SrCdOsO4 (I4mm)

This crystal was derived from SrCaRuO4 (I4mm; itself made from Sr2RuO4 by substitution) by replacing Ca by Zn, then replacing Ru by Os, then replacing Zn by Cd.

PBEsol: plane-wave DFT, gave the structure
MACE-MPA-0: machine-learned potential, relaxed for itself

Computing times, on virtual CPUs of a shared Intel Xeon (Granite Rapids) server
Method | k-points | One run
PBEsol | 10×10×10 | 41 s on 1 CPU
r2SCAN | 10×10×10 | 2.8 min on 2 CPUs
HSE06 | 5×5×5 | 2 min on 2 CPUs
MACE-MPA-0 | n/a | under 1 s on 1 CPU
One run is the wall time to compute the 7-atom cell from scratch, at fixed geometry with those k-points, plus any analysis of its bands, orbitals and charges, which differs between methods.

A machine-learned potential finds that this structure, once disturbed, distorts and gains at least 44 meV per atom. The density of states is a broadened average over interpolated bands, and can be 20% or more from the value at the Fermi level itself.

Tetragonal, I4mm (No. 107), with a = 3.790 Å, c = 12.821 Å
O 2a (0, 0, 0.1639), 2a (0, 0, 0.8420), 4b (0, 1/2, 0.0019)
Cd 2a (0, 0, 0.3375)
Sr 2a (0, 0, 0.6531)
Os 2a (0, 0, 0.9998)

Property | PBEsol | MACE-MPA-0
Formation energy (eV/atom) | −1.461 | n/a
Volume per atom (Å³) | 13.16 | 13.69
Density of states at E_F (states/eV per atom) | 0.38 | n/a

It has no band gap in PBEsol, and the states at the Fermi level are mainly Os d and O p.

At 0 K, MACE-MPA-0 finds it unstable, with imaginary vibration at the zone centre (down to 105i cm⁻¹).